Relaxed structures from a DFT study of N on O's site in MgO (Fm-3m)

They can include metastable forms and reference structures, such as a clean host or a free molecule. Learned potentials proposed many of the starting structures, and made any amorphous part.

A periodic cell (Mg80NO79, atomic moments summing to 0.7 μB), relaxed in r2SCAN:
160
Lattice="-4.204 8.408 8.408 -8.408 8.408 -4.204 -4.204 -8.408 8.408" pbc="T T T"
Mg -8.406 6.306 -2.105
O -6.303 6.3 -2.105
O -8.404 8.413 -2.109
O -4.209 2.102 -0.001
Mg -2.112 2.102 -0.01
O -10.507 4.206 0.002
Mg -8.407 4.204 0
O -6.306 4.204 0.002
Mg -4.206 4.204 0.001
Mg -10.506 6.309 -0.002
O -8.404 6.309 -0.002
Mg -6.304 6.305 -0.001
O -10.505 8.412 -0.004
Mg -8.397 8.417 -0.011
Mg -6.306 0.001 2.105
O -4.204 0.002 2.102
Mg -2.102 0.001 2.098
O -10.513 2.098 2.096
Mg -8.409 2.1 2.102
O -6.308 2.102 2.106
Mg -4.206 2.103 2.102
O -2.108 2.105 2.098
Mg -10.512 4.204 2.102
O -8.412 4.201 2.105
Mg -6.311 4.203 2.105
O -4.21 4.204 2.104
O -10.508 6.306 2.102
Mg -8.408 6.306 2.102
O -6.308 6.306 2.102
Mg -10.505 8.409 2.099
O -8.404 8.411 2.098
O -10.508 10.51 2.098
Mg -8.407 10.512 2.101
Mg -10.51 12.61 2.099
Mg -6.303 -2.101 4.206
O -4.2 -2.1 4.205
O -10.511 -0.03 4.175
Mg -8.407 -0.006 4.204
O -6.303 0.001 4.204
Mg -4.201 0.001 4.203
Mg -10.542 2.072 4.169
O -8.42 2.095 4.216
Mg -6.306 2.099 4.207
O -4.204 2.102 4.204
Mg -2.103 2.104 4.201
O -10.517 4.195 4.211
Mg -8.419 4.194 4.215
O -6.312 4.2 4.208
Mg -4.207 4.203 4.205
O -2.105 4.203 4.204
Mg -10.512 6.306 4.205
O -8.412 6.302 4.206
Mg -6.31 6.303 4.206
O -4.208 6.303 4.203
Mg -12.61 8.408 4.204
O -10.509 8.407 4.202
Mg -8.409 8.407 4.204
O -6.309 8.406 4.202
O -12.608 10.51 4.205
Mg -10.508 10.508 4.203
O -8.409 10.509 4.201
O -10.51 12.607 4.202
Mg -6.306 -4.205 6.305
O -4.203 -4.204 6.303
Mg -8.399 -2.111 6.306
O -6.298 -2.108 6.306
Mg -4.201 -2.103 6.306
Mg -10.484 -0.03 6.277
O -8.379 -0.029 6.307
Mg -6.297 -0.009 6.307
O -4.198 -0.001 6.305
Mg -12.643 2.128 6.274
N -10.51 2.102 6.306
Mg -8.377 2.075 6.337
O -6.3 2.099 6.31
Mg -4.202 2.101 6.306
O -12.64 4.232 6.305
Mg -10.536 4.233 6.335
O -8.412 4.199 6.313
Mg -6.306 4.203 6.31
O -4.204 4.201 6.306
Mg -12.621 6.314 6.306
O -10.513 6.312 6.309
Mg -8.41 6.306 6.309
O -6.309 6.303 6.306
Mg -4.206 6.303 6.303
O -12.611 8.411 6.306
Mg -10.51 8.409 6.307
O -8.41 8.407 6.306
Mg -6.309 8.406 6.303
Mg -12.609 10.511 6.309
O -10.51 10.51 6.306
Mg -8.411 10.509 6.303
O -12.61 12.613 6.306
Mg -10.51 12.611 6.305
O -8.409 12.609 6.306
O -4.233 -6.307 8.379
O -6.311 -4.203 8.406
Mg -4.209 -4.202 8.406
O -8.409 -2.104 8.41
Mg -6.306 -2.102 8.408
O -4.203 -2.1 8.406
O -10.503 0.009 8.4
Mg -8.403 -0.002 8.41
O -6.301 -0.002 8.41
O -12.6 2.108 8.396
Mg -10.479 2.132 8.443
O -8.379 2.103 8.437
Mg -6.296 2.102 8.418
Mg -12.613 4.21 8.408
O -10.509 4.234 8.437
Mg -8.405 4.208 8.414
O -6.303 4.206 8.411
Mg -4.203 4.204 8.408
O -12.614 6.311 8.41
Mg -10.51 6.316 8.417
O -8.406 6.309 8.41
Mg -6.306 6.306 8.408
O -4.206 6.303 8.406
Mg -12.612 8.409 8.408
O -10.509 8.413 8.41
Mg -8.409 8.408 8.408
O -6.309 8.406 8.405
Mg -4.207 8.404 8.402
Mg -14.712 10.51 8.41
O -12.611 10.51 8.411
Mg -10.511 10.511 8.409
Mg -6.315 -4.196 10.509
Mg -8.411 -2.101 10.51
O -6.314 -2.096 10.51
Mg -10.508 0 10.51
O -8.409 -0.001 10.514
Mg -6.306 0.001 10.511
O -10.507 2.105 10.515
Mg -8.398 2.104 10.519
O -6.298 2.103 10.518
O -12.613 4.203 10.511
Mg -10.508 4.215 10.519
O -8.403 4.208 10.515
Mg -6.302 4.206 10.513
O -14.715 6.298 10.503
Mg -12.612 6.306 10.51
O -10.509 6.314 10.517
Mg -8.406 6.309 10.512
O -6.303 6.308 10.51
Mg -14.716 8.397 10.501
O -12.612 8.409 10.508
Mg -6.308 -2.104 12.61
Mg -8.41 -0.003 12.612
O -6.307 -0.001 12.611
Mg -10.512 2.102 12.611
O -8.408 2.102 12.612
Mg -12.612 4.203 12.612
O -10.509 4.205 12.613
Mg -8.406 4.207 12.612
Mg -14.714 6.296 12.603
O -12.609 6.301 12.61
O -8.413 -0.005 14.709
O -10.518 2.101 14.706
Mg -8.418 2.1 14.705

A periodic cell (Mg80NO79, charge +2, atomic moments summing to 2.4 μB), relaxed in r2SCAN:
160
Lattice="-4.204 8.408 8.408 -8.408 8.408 -4.204 -4.204 -8.408 8.408" pbc="T T T"
O -4.201 4.199 -2.099
Mg -8.417 6.277 -2.103
O -6.306 6.276 -2.103
O -8.386 8.429 -2.102
O -4.211 2.102 0.003
Mg -2.13 2.102 -0.008
Mg -8.409 4.2 -0.006
O -6.31 4.198 0.003
Mg -4.211 4.2 0.001
O -8.404 6.309 -0.005
Mg -6.307 6.276 0.009
O -10.504 8.411 -0.006
Mg -8.415 8.399 0.008
Mg -6.308 0.002 2.102
O -4.212 -0.002 2.104
Mg -2.131 -0.009 2.101
O -10.51 2.102 2.073
Mg -8.399 2.102 2.074
O -6.316 2.102 2.11
Mg -4.216 2.102 2.102
O -2.129 2.102 2.102
Mg -10.509 4.214 2.073
O -8.415 4.2 2.105
Mg -6.308 4.203 2.102
O -4.212 4.206 2.104
O -10.507 6.302 2.105
Mg -8.408 6.306 2.102
O -6.309 6.31 2.099
Mg -10.508 8.409 2.102
O -8.401 8.412 2.098
Mg -6.307 8.398 2.131
O -10.5 10.51 2.094
Mg -8.417 10.51 2.13
Mg -10.508 12.61 2.102
Mg -10.508 2.101 4.071
Mg -6.304 -2.103 4.208
O -4.204 -2.102 4.204
Mg -2.103 -2.103 4.201
O -10.51 0.023 4.227
Mg -8.401 -0.009 4.196
O -6.312 0.003 4.21
Mg -4.204 -0.002 4.204
O -12.586 2.102 4.228
O -8.431 2.102 4.227
Mg -6.281 2.102 4.197
O -4.204 2.102 4.204
Mg -2.127 2.102 4.211
O -10.51 4.18 4.228
Mg -8.401 4.213 4.196
O -6.312 4.201 4.21
Mg -4.204 4.207 4.204
O -12.607 6.303 4.208
Mg -10.509 6.336 4.195
O -8.412 6.302 4.209
Mg -6.305 6.307 4.207
O -4.204 6.306 4.204
Mg -12.605 8.413 4.202
O -10.506 8.414 4.201
Mg -8.406 8.412 4.21
O -6.304 8.406 4.212
O -12.606 10.51 4.201
Mg -10.507 10.51 4.208
O -8.404 10.51 4.21
Mg -12.605 12.607 4.202
O -10.506 12.607 4.201
O -12.607 14.717 4.208
Mg -6.306 -4.205 6.308
O -4.198 -4.207 6.312
Mg -8.399 -2.131 6.307
O -6.309 -2.097 6.309
Mg -4.2 -2.1 6.305
Mg -10.51 -0.131 6.305
O -8.43 0.021 6.305
Mg -6.277 -0.009 6.307
O -4.196 -0.001 6.305
Mg -12.739 2.102 6.306
N -10.51 2.102 6.306
Mg -8.281 2.102 6.306
O -6.279 2.102 6.306
Mg -4.192 2.102 6.306
O -12.59 4.183 6.307
O -8.43 4.182 6.306
Mg -6.277 4.213 6.307
O -4.196 4.206 6.305
Mg -10.511 4.335 6.306
Mg -12.621 6.336 6.305
O -10.511 6.336 6.306
Mg -8.4 6.335 6.307
O -6.309 6.301 6.31
Mg -4.2 6.304 6.304
O -12.616 8.414 6.302
Mg -10.51 8.424 6.306
O -8.405 8.413 6.31
Mg -6.306 8.41 6.308
Mg -12.608 10.51 6.304
O -10.51 10.51 6.306
Mg -8.412 10.51 6.308
O -12.616 12.607 6.302
Mg -10.51 12.596 6.306
O -6.303 -4.208 8.414
Mg -4.212 -4.196 8.402
O -8.414 -2.098 8.404
Mg -6.306 -2.102 8.408
O -10.51 0.024 8.384
Mg -8.4 -0.008 8.414
O -6.309 0.004 8.402
O -12.589 2.102 8.385
O -8.434 2.102 8.384
Mg -6.278 2.102 8.415
O -14.708 4.201 8.402
Mg -12.619 4.213 8.416
O -10.51 4.181 8.385
Mg -8.4 4.212 8.414
O -6.309 4.2 8.402
O -12.608 6.303 8.403
Mg -10.511 6.336 8.417
O -8.414 6.302 8.404
Mg -6.306 6.306 8.408
Mg -12.614 8.412 8.402
O -10.514 8.413 8.412
Mg -8.415 8.413 8.409
O -6.303 8.412 8.414
Mg -4.212 8.4 8.402
O -12.615 10.51 8.402
Mg -10.512 10.51 8.404
Mg -10.513 2.103 8.541
Mg -6.335 -4.195 10.509
Mg -8.412 -2.104 10.511
O -6.303 -2.107 10.507
O -8.414 0.003 10.504
Mg -6.306 0.002 10.508
O -10.51 2.102 10.539
Mg -8.4 2.102 10.535
O -6.315 2.102 10.5
O -12.605 4.201 10.506
Mg -10.511 4.214 10.539
O -8.414 4.201 10.504
Mg -6.306 4.202 10.508
O -14.711 6.31 10.513
Mg -12.612 6.306 10.51
O -10.513 6.302 10.507
Mg -8.412 6.308 10.512
O -6.303 6.311 10.506
Mg -14.713 8.398 10.481
O -12.618 8.412 10.513
Mg -6.308 -2.101 12.608
Mg -8.408 -0.003 12.612
O -6.308 -0.002 12.605
Mg -10.511 2.102 12.624
O -8.408 2.102 12.612
Mg -6.305 2.102 12.6
Mg -12.61 4.2 12.618
O -10.508 4.206 12.619
Mg -8.408 4.207 12.612
O -6.308 4.206 12.605
Mg -14.713 6.276 12.603
O -12.616 6.31 12.617
O -8.402 0.003 14.72
O -10.501 2.102 14.724
Mg -8.416 2.102 14.689

A periodic cell (Mg39NO38, charge +3, net moment 2 μB), relaxed in HSE06:
78
Lattice="-6.306 4.204 6.306 -6.306 -6.306 4.204 6.306 4.204 6.306" pbc="T T T"
O -2.08 -2.107 2.135
Mg -2.119 -0.024 2.109
O 0.004 0.024 2.08
O 0.467 2.097 3.749
Mg -4.188 -4.214 4.015
Mg -2.09 -2.122 4.217
Mg 0.028 -0.117 4.18
Mg -4.208 0.007 4.197
O -2.054 0.05 4.197
O -4.228 2.12 4.219
Mg -2.266 2.112 4.199
O -4.188 -2.161 4.251
Mg 2.439 2.117 4.533
Mg -6.634 -4.196 5.989
O 0.02 0.056 6.249
O -2.12 -2.152 6.299
O -6.3 -2.128 6.28
Mg -4.194 -1.961 6.311
Mg -6.3 0.025 6.276
O -4.187 0.026 6.293
Mg -2.075 0.027 6.281
O -6.276 2.113 6.317
Mg -4.202 2.103 6.313
O -2.045 2.12 6.261
O 0.025 4.159 6.259
O 2.114 2.107 6.385
Mg 0.02 2.114 6.475
N -4.935 -4.231 7.046
O -8.357 -2.143 8.394
O -4.165 -2.129 8.402
Mg -2.053 -2.076 8.389
Mg -6.276 -1.989 8.382
Mg -8.382 -0.001 8.389
O -6.29 0.008 8.392
Mg -4.182 0.02 8.392
O -2.086 0.007 8.365
Mg 0.003 -0.005 8.378
Mg -6.291 2.081 8.409
O -4.182 2.088 8.408
Mg -2.088 2.101 8.415
O 0.009 2.112 8.441
Mg 2.132 2.109 8.428
Mg -4.196 4.072 8.419
Mg 0.04 4.205 8.423
O 2.117 4.194 8.428
O -2.122 4.252 8.408
Mg -2.171 -0.007 10.408
O 0.025 -0.004 10.434
Mg -8.389 -2.099 10.504
Mg -4.189 -2.078 10.542
O -2.088 -2.102 10.506
O -8.429 -0.013 10.542
Mg -6.272 -0.001 10.487
O -4.2 -0.012 10.483
O -6.286 2.085 10.507
Mg -4.175 2.077 10.524
O -2.088 2.083 10.506
Mg 0.013 2.125 10.489
O -4.163 4.229 10.516
Mg -2.056 4.177 10.505
O 0.02 4.201 10.505
O -2.008 6.309 10.489
Mg 0.042 6.309 10.519
O -10.498 -2.051 10.551
Mg -8.199 -0.005 12.604
O -6.247 -0.011 12.586
Mg -4.216 0.003 12.593
O -2.18 0.001 12.618
Mg -6.267 2.104 12.604
O -4.192 2.111 12.602
Mg -2.122 2.138 12.604
Mg -4.182 4.183 12.626
O -2.08 4.223 12.605
Mg -1.999 6.313 12.703
O -6.287 2.115 14.686
Mg -4.208 2.104 14.687
O -4.179 4.197 14.67
Mg -6.289 2.084 16.782

A periodic cell (Mg39NO38, charge +2, net moment 3 μB), relaxed in HSE06:
78
Lattice="-6.306 4.204 6.306 -6.306 -6.306 4.204 6.306 4.204 6.306" pbc="T T T"
O -2.098 -2.105 2.112
Mg -2.127 -0.012 2.105
O 0.026 0.035 2.103
Mg -4.205 -4.204 4.036
O -4.202 -2.132 4.233
Mg -2.095 -2.097 4.202
Mg -4.204 0.027 4.189
O -2.102 0.006 4.204
Mg -0.005 0 4.203
O -4.2 2.118 4.213
Mg -2.122 2.111 4.215
O 0.032 2.105 4.173
Mg 2.106 2.107 4.369
Mg -6.477 -4.2 6.306
N -4.203 -4.202 6.305
O -6.275 -2.129 6.303
O -2.127 -2.132 6.302
Mg -4.201 -1.931 6.3
Mg -6.317 0.026 6.299
O -4.202 0.037 6.3
Mg -2.087 0.024 6.299
O -0.001 0.007 6.293
O -6.311 2.116 6.31
Mg -4.206 2.097 6.299
O -2.101 2.116 6.309
Mg -0.014 2.109 6.329
O 2.1 2.107 6.337
O 0.006 4.203 6.306
Mg 2.107 4.217 6.327
O 4.208 4.205 6.306
O -8.412 -2.097 8.405
Mg -6.314 -2.1 8.408
O -4.207 -2.132 8.372
Mg -2.099 -2.1 8.408
Mg -8.392 -0.003 8.382
O -6.305 -0.009 8.402
Mg -4.2 0.01 8.413
O -2.095 -0.01 8.401
Mg -0.008 -0.002 8.384
Mg -6.317 2.082 8.412
O -4.202 2.07 8.412
Mg -2.088 2.08 8.412
O -0.001 2.101 8.42
Mg 2.104 2.111 8.397
Mg -4.205 4.038 8.411
O -2.131 4.235 8.408
Mg 0.022 4.194 8.411
O 2.1 4.197 8.418
O -10.505 -2.067 10.543
Mg -8.398 -2.099 10.507
Mg 0 -2.1 10.507
O -8.438 0.002 10.538
Mg -6.283 -0.004 10.496
O -4.205 -0.012 10.498
Mg -2.127 -0.002 10.495
O 0.027 0.001 10.54
O -6.304 2.101 10.507
Mg -4.202 2.079 10.522
O -2.1 2.103 10.507
Mg -0.004 2.106 10.509
O -4.204 4.239 10.478
Mg -2.096 4.205 10.508
O 0.001 4.208 10.51
O -2.127 6.31 10.477
Mg 0.027 6.314 10.522
Mg -8.235 0 12.609
O -6.267 0.003 12.611
Mg -4.203 0.002 12.611
O -2.14 0.001 12.61
Mg -6.279 2.118 12.606
O -4.201 2.114 12.599
Mg -2.123 2.117 12.606
Mg -4.203 4.199 12.62
O -2.098 4.211 12.597
Mg -2.092 6.314 12.633
O -6.308 2.107 14.711
Mg -4.207 2.094 14.69
O -4.2 4.203 14.68

A periodic cell (Mg39NO38, charge +1, net moment 2 μB), relaxed in HSE06:
78
Lattice="-6.306 4.204 6.306 -6.306 -6.306 4.204 6.306 4.204 6.306" pbc="T T T"
O -2.107 -2.114 2.112
Mg -2.121 -0.018 2.103
O -0.011 -0.002 2.094
Mg -4.223 -4.237 4.091
O -4.202 -2.138 4.234
Mg -2.102 -2.1 4.21
Mg -4.204 0.006 4.196
O -2.101 0.004 4.203
Mg 0.002 0.003 4.194
O -4.201 2.1 4.202
Mg -2.113 2.106 4.208
O 0.031 2.106 4.169
Mg 2.124 2.139 4.315
Mg -6.434 -4.225 6.285
N -4.203 -4.202 6.305
O -6.279 -2.132 6.304
O -2.089 -2.094 6.31
Mg -4.178 -2 6.333
Mg -6.31 0.008 6.301
O -4.201 0.016 6.303
Mg -2.086 0.018 6.301
O 0.008 0.016 6.293
O -6.308 2.101 6.309
Mg -4.204 2.095 6.295
O -2.096 2.113 6.304
Mg -0.004 2.11 6.316
O 2.104 2.111 6.322
O -4.207 4.193 6.293
O 4.204 4.205 6.308
O -8.406 -2.1 8.407
Mg -6.305 -2.1 8.405
O -4.199 -2.086 8.417
Mg -2.092 -2.089 8.414
Mg -8.402 -0.004 8.395
O -6.31 -0.006 8.407
Mg -4.202 0.011 8.415
O -2.098 0.005 8.402
Mg -0.01 0.003 8.391
Mg -6.319 2.089 8.41
O -4.205 2.09 8.408
Mg -2.095 2.097 8.411
O 0 2.105 8.414
Mg 2.102 2.104 8.403
Mg -4.228 4.107 8.378
O -2.126 4.237 8.407
Mg 0.013 4.199 8.408
O 2.1 4.197 8.413
Mg -8.407 -2.099 10.51
O -6.306 -2.1 10.509
Mg -4.201 -2.083 10.522
O -8.437 0.001 10.543
Mg -6.292 0 10.503
O -4.205 0.006 10.509
Mg -2.119 0.003 10.494
O 0 -0.008 10.512
O -6.304 2.102 10.508
Mg -4.202 2.101 10.514
O -2.099 2.11 10.509
Mg 0.004 2.097 10.512
O -4.204 4.245 10.477
Mg -2.104 4.214 10.505
O 0 4.202 10.508
O -2.099 6.319 10.506
Mg 0.019 6.309 10.523
Mg -8.278 0.026 12.631
O -6.279 0.005 12.613
Mg -4.203 0.003 12.61
O -2.127 -0.001 12.607
Mg -6.285 2.124 12.608
O -4.2 2.115 12.604
Mg -2.112 2.113 12.61
Mg -4.202 4.207 12.614
O -2.099 4.207 12.603
Mg -2.091 6.309 12.626
Mg -0.008 8.399 12.603
O -6.303 2.107 14.709
Mg -4.204 2.087 14.699
O -4.204 4.2 14.695

A periodic cell (Mg39NO38, net moment 1 μB), relaxed in HSE06:
78
Lattice="-6.306 4.204 6.306 -6.306 -6.306 4.204 6.306 4.204 6.306" pbc="T T T"
O -2.101 -2.1 2.111
Mg -2.1 0.003 2.106
O 0.005 0.008 2.099
Mg -6.306 -6.304 4.204
Mg -4.231 -4.227 4.167
O -4.207 -2.108 4.212
Mg -2.108 -2.106 4.217
Mg -4.202 0.003 4.205
O -2.099 0.003 4.204
Mg 0.01 0.013 4.194
O -4.2 2.1 4.2
Mg -2.1 2.107 4.203
O 0.015 2.113 4.193
Mg 2.134 2.135 4.244
Mg -6.337 -4.175 6.278
N -4.202 -4.199 6.308
O -6.33 -2.071 6.308
Mg -4.225 -2.068 6.333
O -2.102 -2.101 6.312
Mg -6.313 0.011 6.308
O -4.205 0.007 6.309
Mg -2.099 0.005 6.303
O 0.004 0.007 6.3
O -6.301 2.106 6.315
Mg -4.201 2.099 6.301
O -2.095 2.103 6.302
Mg 0.004 2.108 6.307
O 2.107 2.111 6.312
O -4.202 4.182 6.282
Mg -2.098 4.205 6.307
O -8.407 -2.098 8.41
Mg -6.305 -2.094 8.409
O -4.201 -2.07 8.435
Mg -2.098 -2.095 8.411
Mg -8.407 0.004 8.41
O -6.309 0.008 8.415
Mg -4.203 0.013 8.416
O -2.102 0.006 8.402
Mg -0.004 0.004 8.4
Mg -6.305 2.107 8.414
O -4.198 2.104 8.408
Mg -2.09 2.1 8.409
O 0.01 2.101 8.407
Mg 2.105 2.105 8.409
Mg -4.178 4.179 8.384
O -2.074 4.182 8.409
Mg 0.009 4.199 8.409
O 2.106 4.206 8.412
O -6.303 -2.097 10.511
Mg -4.201 -2.088 10.519
O -2.1 -2.096 10.516
O -8.419 -0.001 10.524
Mg -6.304 0.005 10.514
O -4.203 0.011 10.517
Mg -2.107 0.006 10.504
O -0.024 0.004 10.485
O -6.305 2.108 10.513
Mg -4.202 2.109 10.512
O -2.103 2.108 10.511
Mg 0 2.108 10.511
O -4.197 4.219 10.505
Mg -2.097 4.208 10.512
O 0.006 4.208 10.512
O -2.074 6.312 10.538
Mg 0.01 6.31 10.519
Mg -8.372 -0.019 12.643
O -6.298 0.002 12.615
Mg -4.202 0.005 12.613
O -2.105 0.008 12.612
Mg -6.303 2.108 12.611
O -4.203 2.11 12.611
Mg -2.106 2.116 12.614
Mg -4.203 4.211 12.614
O -2.107 4.214 12.616
Mg -2.093 6.312 12.623
O -6.304 2.106 14.711
Mg -4.202 2.098 14.708
O -4.204 4.205 14.71

A periodic cell (Mg39NO38, charge -1), relaxed in HSE06:
78
Lattice="-6.306 4.204 6.306 -6.306 -6.306 4.204 6.306 4.204 6.306" pbc="T T T"
O -2.105 -2.103 2.095
Mg -2.099 0.002 2.1
O -0.031 -0.031 2.101
Mg -6.3 -6.3 4.207
Mg -4.203 -4.203 4.248
O -4.203 -2.068 4.167
Mg -2.105 -2.105 4.205
Mg -4.203 -0.002 4.201
O -2.103 0.003 4.201
Mg 0.005 0.007 4.199
O -4.203 2.095 4.197
Mg -2.099 2.104 4.202
O -0.031 2.106 4.236
Mg 2.103 2.105 4.156
Mg -6.258 -4.202 6.304
N -4.203 -4.202 6.304
O -6.337 -2.067 6.304
Mg -4.202 -2.146 6.303
O -2.068 -2.067 6.303
Mg -6.304 0.002 6.303
O -4.203 0 6.302
Mg -2.101 0.001 6.303
O 0.005 0.005 6.31
O -6.301 2.1 6.308
Mg -4.204 2.102 6.307
O -2.105 2.099 6.308
Mg 0.001 2.105 6.305
O 2.103 2.108 6.302
O -4.203 4.171 6.274
O -8.409 -2.102 8.406
Mg -6.301 -2.103 8.401
O -4.203 -2.064 8.438
Mg -2.106 -2.103 8.401
Mg -8.407 0.001 8.408
O -6.301 0.007 8.403
Mg -4.202 0.004 8.403
O -2.104 0.007 8.403
Mg 0.002 0.002 8.408
Mg -6.305 2.106 8.408
O -4.203 2.107 8.409
Mg -2.102 2.105 8.408
O 0.005 2.102 8.402
Mg 2.103 2.102 8.404
O -2.068 4.174 8.407
Mg 0 4.207 8.406
O 2.103 4.213 8.397
Mg -4.203 4.253 8.408
Mg -8.41 -2.097 10.514
O -6.303 -2.098 10.509
Mg -4.203 -2.099 10.504
O -2.102 -2.098 10.509
O -8.375 0.001 10.476
Mg -6.306 0.003 10.508
O -4.202 0.012 10.515
Mg -2.099 0.003 10.508
O -0.032 0.002 10.476
O -6.303 2.104 10.51
Mg -4.203 2.108 10.51
O -2.103 2.104 10.51
Mg 0.006 2.1 10.511
O -4.204 4.175 10.545
Mg -2.106 4.211 10.505
O 0.002 4.207 10.506
O -2.067 6.31 10.541
Mg 0 6.308 10.509
Mg -8.454 0.002 12.611
O -6.306 0.003 12.611
Mg -4.203 0.002 12.611
O -2.1 0.002 12.61
Mg -6.306 2.104 12.611
O -4.202 2.098 12.621
Mg -2.099 2.104 12.611
Mg -4.203 4.21 12.613
O -2.105 4.209 12.616
Mg -2.102 6.309 12.609
O -6.304 2.103 14.712
Mg -4.203 2.104 14.717
O -4.203 4.203 14.715

A periodic cell (Mg39NO38, charge +3, net moment 2 μB), relaxed in DD-RSH-CAM:
78
Lattice="-6.306 4.204 6.306 -6.306 -6.306 4.204 6.306 4.204 6.306" pbc="T T T"
O -2.08 -2.108 2.134
Mg -2.119 -0.026 2.111
O 0.005 0.019 2.084
O 0.487 2.098 3.729
Mg -4.186 -4.217 4.002
Mg -2.095 -2.129 4.216
Mg 0.03 -0.129 4.181
Mg -4.208 0.008 4.196
O -2.052 0.05 4.197
O -4.233 2.12 4.218
Mg -2.283 2.111 4.202
O -4.191 -2.164 4.253
Mg 2.442 2.118 4.541
Mg -6.642 -4.198 5.986
O 0.021 0.059 6.249
O -2.121 -2.153 6.296
O -6.3 -2.125 6.28
Mg -4.192 -1.944 6.308
Mg -6.303 0.026 6.276
O -4.185 0.027 6.292
Mg -2.069 0.036 6.279
O -6.279 2.112 6.318
Mg -4.207 2.097 6.311
O -2.045 2.123 6.262
O 0.028 4.16 6.259
O 2.11 2.111 6.386
Mg 0.017 2.116 6.491
N -4.926 -4.222 7.037
O -8.358 -2.145 8.394
O -4.166 -2.122 8.399
Mg -2.055 -2.077 8.386
Mg -6.275 -1.977 8.381
Mg -8.383 0 8.386
O -6.292 0.008 8.396
Mg -4.183 0.024 8.394
O -2.088 0.005 8.366
Mg -0.003 -0.008 8.38
Mg -6.293 2.078 8.411
O -4.181 2.086 8.404
Mg -2.087 2.096 8.418
O 0.013 2.112 8.445
Mg 2.138 2.112 8.427
Mg -4.195 4.053 8.418
Mg 0.041 4.205 8.428
O 2.115 4.194 8.427
O -2.124 4.251 8.409
Mg -2.175 -0.005 10.407
O 0.027 -0.006 10.437
Mg -8.388 -2.101 10.503
Mg -4.185 -2.075 10.538
O -2.086 -2.1 10.504
O -8.429 -0.017 10.542
Mg -6.268 0.003 10.487
O -4.2 -0.009 10.485
O -6.289 2.085 10.51
Mg -4.174 2.08 10.525
O -2.09 2.085 10.504
Mg 0.01 2.124 10.491
O -4.163 4.228 10.514
Mg -2.057 4.177 10.505
O 0.021 4.2 10.504
O -2.012 6.31 10.486
Mg 0.039 6.308 10.523
O -10.499 -2.052 10.551
Mg -8.185 -0.007 12.601
O -6.244 -0.011 12.587
Mg -4.215 0.004 12.591
O -2.179 0 12.622
Mg -6.266 2.105 12.606
O -4.193 2.111 12.603
Mg -2.121 2.137 12.603
Mg -4.182 4.184 12.624
O -2.079 4.222 12.606
Mg 0.016 8.387 12.584
Mg -1.998 6.315 12.706
O -6.288 2.114 14.688
Mg -4.213 2.103 14.683
O -4.183 4.196 14.668

A periodic cell (Mg39NO38, charge +2, net moment 3 μB), relaxed in DD-RSH-CAM:
78
Lattice="-6.306 4.204 6.306 -6.306 -6.306 4.204 6.306 4.204 6.306" pbc="T T T"
O -2.098 -2.106 2.112
Mg -2.127 -0.017 2.109
O 0.035 0.039 2.103
Mg -4.204 -4.205 3.995
Mg -6.306 -6.298 4.205
O -4.203 -2.14 4.24
Mg -2.098 -2.102 4.208
Mg -4.203 0.031 4.189
O -2.104 0.007 4.205
Mg -0.002 0.005 4.197
O -4.202 2.12 4.213
Mg -2.126 2.113 4.221
O 0.036 2.107 4.166
Mg 2.104 2.108 4.41
Mg -6.519 -4.201 6.305
N -4.203 -4.202 6.305
O -6.27 -2.136 6.302
O -2.134 -2.137 6.302
Mg -4.202 -1.891 6.301
Mg -6.322 0.028 6.297
O -4.203 0.048 6.3
Mg -2.083 0.028 6.297
O -0.001 0.009 6.293
O -6.309 2.117 6.31
Mg -4.204 2.096 6.295
O -2.099 2.117 6.31
Mg -0.017 2.112 6.33
O 2.102 2.109 6.35
O 0.006 4.205 6.309
Mg 2.104 4.221 6.333
O 4.203 4.204 6.31
O -8.411 -2.098 8.401
Mg -6.308 -2.105 8.404
O -4.204 -2.137 8.367
Mg -2.099 -2.105 8.404
Mg -8.389 -0.006 8.381
O -6.307 -0.01 8.401
Mg -4.202 0.011 8.416
O -2.097 -0.01 8.4
Mg -0.016 -0.006 8.381
Mg -6.322 2.079 8.414
O -4.203 2.059 8.411
Mg -2.083 2.079 8.414
O -0.001 2.098 8.419
Mg 2.103 2.114 8.398
Mg -4.203 3.998 8.41
O -2.135 4.243 8.409
Mg 0.026 4.188 8.415
O 2.103 4.195 8.423
O -10.508 -2.062 10.548
Mg -8.403 -2.094 10.511
O -8.442 0 10.545
Mg -6.28 -0.006 10.49
O -4.204 -0.013 10.498
Mg -2.127 -0.006 10.49
O 0.035 0 10.545
O -6.302 2.099 10.506
Mg -4.203 2.076 10.522
O -2.104 2.099 10.506
Mg -0.001 2.102 10.514
O -4.203 4.247 10.471
Mg -2.098 4.209 10.503
O 0.004 4.212 10.511
O -2.134 6.311 10.472
Mg 0.028 6.317 10.527
Mg -8.193 0.002 12.61
O -6.253 0.002 12.611
Mg -4.203 0.002 12.61
O -2.153 0.002 12.61
Mg -6.279 2.123 12.602
O -4.202 2.115 12.594
Mg -2.126 2.123 12.602
Mg -4.203 4.197 12.619
O -2.098 4.213 12.598
Mg -2.084 6.316 12.636
O -6.303 2.106 14.707
Mg -4.204 2.09 14.684
O -4.202 4.202 14.667
